Hexagonal Mg2InGaO5 from first principles

Mg2InGaO5 was derived from Zn2InGaO5 (P63/mmc) by replacing Zn by Mg.

VASP relaxed the cell in PBE, with PBE PAW potentials (O, Mg, Ga_d, In_d), a 520 eV cutoff, Gaussian smearing of 0.1 eV. A copy was also relaxed with the machine-learned potential SevenNet-l3i5.

Computing times, on virtual CPUs of a shared server
Method | k-points | One run
PBE (VASP) | 10×10×1 | 3.4 min on 2 CPUs
SevenNet-l3i5 | n/a | 1.5 s on 1 CPU
One run is the wall time to compute the 18-atom cell from scratch, at fixed geometry with those k-points, plus any analysis of its bands, orbitals and charges, which differs between methods.

{"space_group": "P63/mmc (No. 194)", "abc_angstrom": [3.376, 3.376, 22.146], "angles": [90, 90, 120], "sites": [["O", "4f", 0.6667, 0.3333, 0.0493], ["O", "4e", 0, 0, 0.1617], ["O", "2d", 0.6667, 0.3333, 0.25], ["Mg", "4f", 0.6667, 0.3333, 0.1387], ["Ga", "2b", 0, 0, 0.25], ["In", "2a", 0, 0, 0]]}

Mg has 5 O at 1.98 to 2.47 Å; In has 6 O at 2.23 Å; Ga has 5 O at 1.95 Å.

At 0 K, SevenNet-l3i5 finds no imaginary vibration in a supercell of 72 atoms.

Property | PBE | SevenNet-l3i5
Band gap (eV) | 1.99 | n/a
Formation energy (eV/atom) | −2.169 | −2.157
Volume per atom (Å³) | 12.14 | 12.16
Bulk modulus (GPa) | n/a | 134
Harmonic-mean electron mass (m_e) | 0.265 | n/a

In PBE the gap is indirect; the valence edge is mainly O p; the conduction edge is mainly O s, In s and Ga s.